Ag4AlIn3 (P-6m2)

This crystal was built from AgAl (P-6m2; itself made from Ag by substitution) by replacing 75% of the Al by In in an ordered pattern.

The geometry is from PBE (VASP, 450 eV cutoff) under symmetry constraints. Values from the machine-learned potential PET-OMAD-S follow a separate relaxation.

Computing times, on virtual CPUs of a shared server
Method | k-points | One run
PBE (VASP) | 8×7×7 | 1.7 min on 1 CPU
PET-OMAD-S | n/a | under 1 s on 1 CPU
One run is the wall time to compute the 8-atom cell from scratch, at fixed geometry with those k-points, plus any analysis of its bands, orbitals and charges, which differs between methods.

The density of states is a broadened average over interpolated bands, and can be 20% or more from the value at the Fermi level itself.

The crystal is hexagonal (P-6m2). Its primitive cell in extended XYZ format, in Å:
8
Lattice="4.5376 0 0 0 5.5804 3.2219 0 0 6.4437" pbc="T T T"
In 0 2.8 1.627
In 0 2.8 4.817
In 0 5.562 3.222
Al 0 0 3.222
Ag 2.269 4.728 4.968
Ag 2.269 4.728 7.92
Ag 2.269 1.704 3.222
Ag 2.269 1.86 6.444

Formation energy (eV/atom): PBE gives 0.026, PET-OMAD-S gives 0.002
Volume per atom (Å³): PBE gives 20.40, PET-OMAD-S gives 19.05
Bulk modulus (GPa): PET-OMAD-S gives 74
Density of states within 0.4 eV of E_F (states/eV per atom): PBE gives 0.31

It has no band gap in PBE.

At 0 K, PET-OMAD-S finds a vibration that is very soft or unstable. In PBE it is unstable against its elements.